Relaxed structures: Hf2InN

Superlattices of Hf2InN and Zr2InN were built with (11-20) interfaces. Each has n planes of Hf and then n of Zr, and n was varied. Indices refer to the conventional cell of the ordered crystal (R-3m). Each stands free: its atoms and lattice relaxed, so the two kinds of layer share one in-plane lattice. The two pure crystals are given unstrained, in the same structure.

HfZrInN (P2/m), 1 + 1 superlattice, relaxed in PBEsol (VASP):
{"group": "P2/m", "cell": {"a": 5.589, "b": 3.226, "c": 7.643, "beta": 104.06}, "sites": [["Hf", "2n", 0.278, 0.5, 0.3353], ["In", "1a", 0, 0, 0], ["In", "1e", 0.5, 0.5, 0], ["N", "1f", 0, 0.5, 0.5], ["N", "1g", 0.5, 0, 0.5], ["Zr", "2m", 0.2226, 0, 0.6707]]}

HfZrInN (P2/c), 2 + 2 superlattice, relaxed in PBEsol (VASP):
{"group": "P2/c", "cell": {"a": 7.633, "b": 6.47, "c": 5.585, "beta": 104.24}, "sites": [["Hf", "4g", 0.3328, 0.1253, 0.5268], ["In", "2e", 0, 0.1234, 0.75], ["In", "2e", 0, 0.373, 0.25], ["N", "2f", 0.5, 0.1184, 0.25], ["N", "2f", 0.5, 0.3681, 0.75], ["Zr", "4g", 0.3314, 0.3754, 0.0286]]}

Zr2InN (R-3m), relaxed in PBEsol (VASP):
{"group": "R-3m", "cell": {"a": 3.255, "c": 22.306}, "sites": [["In", "3a", 0, 0, 0], ["N", "3b", 0, 0, 0.5], ["Zr", "6c", 0, 0, 0.2225]]}
